Tetragonal CsCoO2 from first principles

This crystal was derived from KCoO2 (P4/nmm) by replacing K by Cs.

How was it computed?
The geometry is from HSE06 (our DFT code, 420 eV cutoff) under symmetry constraints. Single-point runs followed with r2SCAN+SOC (VASP). Values from r2SCAN (our DFT code) follow a separate relaxation.

Computing times, on virtual CPUs of a shared Intel Xeon server
Method | k-points | One run
HSE06 (our DFT code) | 7×7×3 | 2.3 min on 4 CPUs
r2SCAN (our DFT code) | 7×7×3 | 1.9 min on 1 CPU
r2SCAN+rVV10 (our DFT code) | 7×7×3 | 70 s on 1 CPU
r2SCAN+SOC (VASP) | 7×7×3 | not given
HISS (our DFT code) | 4×4×2 | 1.8 min on 1 CPU
PBEsol+DMFT (w2dynamics) | 10×10×4 | not given
One run is the wall time to compute the 8-atom cell from scratch, at fixed geometry with those k-points, plus any analysis of its bands, orbitals and charges, which differs between methods. Semilocal runs correct the energies, forces and stresses of HISS (our DFT code) for a coarse k-mesh, and a single run's time leaves them out. DMFT's k-points and times are for primitive cells, which can have fewer atoms, and one run covers its bands and all the iterations of its loop.

Bulk CsCoO2 was computed with parallel spins. At its relaxed geometry under PBEsol, the lower of two antiparallel starts ends about 240 meV per magnetic atom lower, so the moment, gap and stability given are not the ground state's.

What does the calculation predict?
Property | HSE06 | r2SCAN | r2SCAN+SOC
Band gap (eV) | 2.69 | 0.90 | 0.79
Formation energy (eV/atom) | −1.360 | −1.337 | n/a
Spin moment per atom (μB) | 1.00 | 1.00 | 1.00
Volume per atom (Å³) | 18.19 | 17.44 | n/a
Harmonic-mean electron mass (m_e) | n/a | n/a | 3.583
Highest TO phonon at Γ (cm⁻¹) | 799 | 765 | n/a

The hybrid HISS in our DFT code disagrees on the harmonic-mean electron mass, giving 1.275 m_e. PBEsol in our DFT code disagrees on the band gap, giving 0.00 eV. Dynamical mean-field theory (PBEsol+DMFT in w2dynamics; U = 8.1 eV and J = 0.88 eV on Co d; a static U of 8 eV on O p) describes the paramagnet at 600 K. Such results depend on U and J, and a gap is typically 0.6 eV off. The paramagnet is an insulator, whose states are 83% Co d just below the gap and 90% just above. It has a gap of about 2.6 eV and unscreened d moments of up to 3.7 μB.

What has been measured?
A sample of this composition has been made, with a cell that fits Cmce (Ali et al., 2015).

What is known of its stability?
At 0 K, HSE06 finds no imaginary vibration at the zone centre, though PBEsol in our DFT code finds it unstable in this magnetic order.

Where are the atoms?
The crystal is tetragonal (P4/nmm). Its primitive cell in POSCAR format:
CsCoO2
1.0
-3.8936 0 0
0 -3.8936 0
0 0 9.5966
O Cs Co
4 2 2
Direct
0 0 0
0.5 0.5 0
0.5 0 0.7493
0 0.5 0.2507
0.5 0 0.3302
0 0.5 0.6698
0.5 0 0.9286
0 0.5 0.0714